Computed properties of Ag3Bi2ScSe6 (P-3m1)

Ag3Bi2ScSe6 was built from Ag3Bi2SbS6 (P3m1; itself made from AgBiS2 by substitution) by replacing S by Se, then replacing Sb by Sc.

Method
VASP relaxed the cell in r2SCAN, with PBE PAW potentials (Sc_sv, Se, Ag, Bi_d), a 450 eV cutoff, Gaussian smearing of 0.1 eV. A copy was also relaxed with PBE (VASP) and the machine-learned potential PET-MAD-S 1.6.

Computing times, on virtual CPUs of a shared server
Method | k-points | One run
r2SCAN (VASP) | 8×8×2 | 5 min on 4 CPUs
PBE (VASP) | 8×8×2 | 5.7 min on 1 CPU
PET-MAD-S 1.6 | n/a | under 1 s on 1 CPU
One run is the wall time to compute the 12-atom cell from scratch, at fixed geometry with those k-points, plus any analysis of its bands, orbitals and charges, which differs between methods.

Spin-orbit coupling is left out of the properties listed below, though the crystal holds Bi.

Properties
Band gap (eV): r2SCAN gives 0.88, PBE gives 0.52
Formation energy (eV/atom): r2SCAN gives −0.618, PBE gives −0.513, PET-MAD-S 1.6 gives −0.628
Volume per atom (Å³): r2SCAN gives 23.89, PBE gives 24.26, PET-MAD-S 1.6 gives 23.89
Bulk modulus (GPa): PET-MAD-S 1.6 gives 61
Harmonic-mean electron mass (m_e): r2SCAN gives 0.163, PBE gives 0.136

In r2SCAN the gap is indirect; the valence edge is mainly Se p and Ag d; the conduction edge is mainly Bi p and Se s.

Stability
At 0 K, PET-MAD-S 1.6 finds no imaginary vibration in a supercell of 48 atoms.

Structure
Trigonal, P-3m1 (No. 164), with a = 4.086 Å, c = 19.830 Å
Se 2d (1/3, 2/3, 0.4185), 2c (0, 0, 0.2403), 2d (2/3, 1/3, 0.0734)
Ag 1b (0, 0, 1/2), 2d (1/3, 2/3, 0.1581)
Sc 1a (0, 0, 0)
Bi 2d (2/3, 1/3, 0.3293)

Sc has 6 Se at 2.77 Å; Ag has 6 Se at 2.86 to 2.90 Å; Bi has 6 Se at 2.95 Å.